Computed properties of Sr2Ir2AlSi (P4mm)

Sr2Ir2AlSi was modelled from Sr2Ir2GaSi (P4mm) by replacing Ga by Al.

r2SCAN: meta-GGA DFT (our DFT code), gave the structure
HSE06: hybrid DFT (our DFT code), relaxed for itself
PBEsol: plane-wave DFT (our DFT code), relaxed for itself
MACE-MPA-0: machine-learned potential, relaxed for itself

Computing times, on virtual CPUs of a shared AMD EPYC server
Method | k-points | One run
r2SCAN (our DFT code) | 9×9×5 | 45 s on 1 CPU
r2SCAN (VASP) | 9×9×5 | not given
PBEsol (our DFT code) | 9×9×5 | 27 s on 1 CPU
TM (VASP) | 9×9×5 | not given
SCAN (VASP) | 9×9×5 | not given
HSE06 (our DFT code) | 7×7×4 | 65 s on 2 CPUs
HSE12 (our DFT code) | 7×7×4 | 67 s on 2 CPUs
MACE-MPA-0 | n/a | under 1 s on 1 CPU
One run is the wall time to compute the 6-atom cell from scratch, at fixed geometry with those k-points, plus any analysis of its bands, orbitals and charges, which differs between methods.

HSE06 tends to make a metal's bands too wide and its moments too large, so a GGA is often nearer to measurement. The density of states is a broadened average over interpolated bands, and can be 20% or more from the value at the Fermi level itself.

The crystal is tetragonal (P4mm). Its primitive cell in POSCAR format:
Sr2Ir2AlSi
1.0
-4.2558 0 0
0 -4.2558 0
0 0 7.8774
Si Al Sr Ir
1 1 2 2
Direct
0.5 0.5 0.8266
0 0 0.5236
0 0 0.9915
0.5 0.5 0.3633
0.5 0 0.6865
0 0.5 0.6865

Formation energy (eV/atom): r2SCAN gives −0.734, HSE06 gives −0.754, PBEsol gives −0.649, MACE-MPA-0 gives −0.640
Volume per atom (Å³): r2SCAN gives 23.78, HSE06 gives 23.79, PBEsol gives 22.90, MACE-MPA-0 gives 24.22
Bulk modulus (GPa): HSE06 gives 45, PBEsol gives 50, MACE-MPA-0 gives 44
Density of states at E_F (states/eV per atom): r2SCAN gives 0.48, HSE06 gives 0.44, PBEsol gives 0.49
Shear modulus (GPa): HSE06 gives 40, PBEsol gives 40, MACE-MPA-0 gives 33
Debye temperature from elasticity (K): HSE06 gives 268, PBEsol gives 268, MACE-MPA-0 gives 245
Highest phonon at Γ (cm⁻¹): r2SCAN gives 356, HSE06 gives 364, PBEsol gives 357, MACE-MPA-0 gives 289

It has no band gap in r2SCAN. It has none in HSE06 or HSE12 either.

At 0 K, r2SCAN finds no imaginary vibration at the zone centre.